Relaxed structures: Sr6Sn2O

One point defect at a time was put into Sr6Sn2O: O vacancy; Sn vacancy. The perfect cell has 36 atoms. Its lattice was held, and the atoms relaxed.

Sr6Sn2O (P21/c), relaxed in r2SCAN:
{"group": "P2_1/c", "cell": {"a": 7.499, "b": 7.457, "c": 12.954, "beta": 125.35}, "sites": [["O", "2a", 0, 0, 0], ["Sn", "4e", 0.2463, 0.5133, 0.2498], ["Sr", "4e", 0.1973, 0.7386, 0.9732], ["Sr", "4e", 0.2335, 0.2249, 0.9727], ["Sr", "4e", 0.2949, 0.5033, 0.7426]]}

A neutral O vacancy in Sr6Sn2O (P21/c), 36-atom cell, spin-polarized, relaxed in r2SCAN:
{"group": "P-1", "cell": {"a": 10.576, "b": 10.576, "c": 12.933, "alpha": 113.98, "beta": 114.01, "gamma": 90.32}, "sites": [["O", "1e", 0.5, 0.5, 0], ["O", "2i", 0.25, 0.7502, 0.4997], ["Sn", "2i", 0.1155, 0.1176, 0.7499], ["Sn", "2i", 0.1194, 0.6096, 0.7495], ["Sn", "2i", 0.3862, 0.8853, 0.2531], ["Sn", "2i", 0.3895, 0.3855, 0.2529], ["Sr", "2i", 0.0069, 0.2422, 0.53], ["Sr", "2i", 0.044, 0.7637, 0.0321], ["Sr", "2i", 0.0923, 0.1545, 0.2521], ["Sr", "2i", 0.1541, 0.5989, 0.2588], ["Sr", "2i", 0.2424, 0.5225, 0.529], ["Sr", "2i", 0.2461, 0.4599, 0.9744], ["Sr", "2i", 0.2591, 0.9791, 0.4726], ["Sr", "2i", 0.2677, 0.0436, 0.0316], ["Sr", "2i", 0.345, 0.8995, 0.7409], ["Sr", "2i", 0.4043, 0.3543, 0.7562], ["Sr", "2i", 0.4604, 0.7278, 0.9733], ["Sr", "2i", 0.4932, 0.2574, 0.473]]}

A neutral O vacancy in Sr6Sn2O (P21/c), 36-atom cell, spin-polarized, relaxed in PBEsol (doubtful):
{"group": "P-1", "cell": {"a": 10.451, "b": 10.451, "c": 12.764, "alpha": 113.93, "beta": 114.02, "gamma": 90.43}, "sites": [["O", "1e", 0.5, 0.5, 0], ["O", "2i", 0.2501, 0.7501, 0.4999], ["Sn", "2i", 0.1192, 0.1219, 0.7506], ["Sn", "2i", 0.1229, 0.615, 0.749], ["Sn", "2i", 0.3812, 0.8813, 0.2526], ["Sn", "2i", 0.3839, 0.3808, 0.2511], ["Sr", "2i", 0.0071, 0.2519, 0.5292], ["Sr", "2i", 0.0328, 0.7627, 0.0299], ["Sr", "2i", 0.095, 0.1543, 0.2521], ["Sr", "2i", 0.1552, 0.6014, 0.2588], ["Sr", "2i", 0.2455, 0.4695, 0.9741], ["Sr", "2i", 0.2497, 0.9795, 0.4731], ["Sr", "2i", 0.2516, 0.5217, 0.5281], ["Sr", "2i", 0.2675, 0.0329, 0.0305], ["Sr", "2i", 0.3439, 0.898, 0.7412], ["Sr", "2i", 0.4043, 0.3536, 0.7565], ["Sr", "2i", 0.4702, 0.7282, 0.9734], ["Sr", "2i", 0.4931, 0.2477, 0.4727]]}

A neutral Sn vacancy in Sr6Sn2O (P21/c), 36-atom cell, relaxed in r2SCAN:
35
Lattice="7.4988 7.4575 -0.001 -7.4988 7.4575 0.001 -0.0024 -7.4575 10.5658" pbc="T T T"
O 0.008 7.465 0.004
Sr 1.595 2.027 0.141
Sr 1.583 9.527 0.234
Sr 1.942 5.803 0.427
Sr -5.463 5.886 0.386
Sr -0.369 0.138 2.552
Sn 0.03 3.858 2.623
Sr -0.395 7.584 2.587
Sn 3.758 7.585 2.585
Sr -3.378 3.565 2.684
Sr 4.141 3.581 2.744
Sn -3.763 7.601 2.71
Sn 0.046 11.311 2.657
Sr -5.418 5.657 4.87
Sr 2.167 5.749 4.901
Sr 1.689 2.168 5.039
Sr 1.709 9.556 5.123
O -3.743 3.731 5.276
O 3.741 3.736 5.297
Sr -1.674 5.288 5.375
Sr -1.706 -2.134 5.508
Sr -2.139 1.709 5.585
Sr 5.253 1.658 5.753
Sr -4.022 3.834 7.837
Sr 3.307 3.992 7.845
Sn -0.009 -3.876 7.923
Sn -3.724 -0.082 7.92
Sn -0.07 3.626 7.925
Sr 0.427 0.002 8.014
Sr 0.44 7.287 8.001
Sr 5.415 1.524 10.101
Sr -2.014 1.591 10.25
Sr -1.611 -2.036 10.347
Sr -1.552 5.391 10.481
O -0.007 7.448 10.56

A neutral Sn vacancy in Sr6Sn2O (P21/c), 36-atom cell, relaxed in PBEsol:
35
Lattice="7.4175 7.3618 -0.0041 -7.4175 7.3618 0.0041 -0.0068 -7.3618 10.4275" pbc="T T T"
O 0.01 7.37 0.006
Sr 1.576 1.995 0.193
Sr 1.568 9.401 0.283
Sr 1.928 5.724 0.384
Sr -5.407 5.794 0.37
Sr -0.381 0.089 2.513
Sr -3.319 3.562 2.649
Sn 0.022 3.82 2.589
Sr -0.408 7.429 2.553
Sn 3.706 7.492 2.556
Sn 0.023 11.178 2.629
Sr 4.1 3.587 2.706
Sn -3.738 7.511 2.677
Sr -5.37 5.583 4.842
Sr 1.682 2.123 4.926
Sr 2.124 5.671 4.852
Sr 1.704 9.419 4.996
O -3.701 3.688 5.218
O 3.697 3.686 5.231
Sr -1.669 5.233 5.36
Sr -1.703 -2.083 5.473
Sr -2.094 1.695 5.483
Sr 5.243 1.668 5.637
Sr -4.002 3.681 7.742
Sr 3.247 3.902 7.736
Sn 0.004 -3.835 7.815
Sn -3.656 -0.086 7.816
Sn -0.072 3.573 7.825
Sr 0.402 0.057 7.916
Sr 0.464 7.242 7.896
Sr 5.35 1.52 9.968
Sr -1.605 -2.009 10.171
Sr -1.999 1.578 10.159
Sr -1.554 5.326 10.296
O -0.015 7.351 10.415
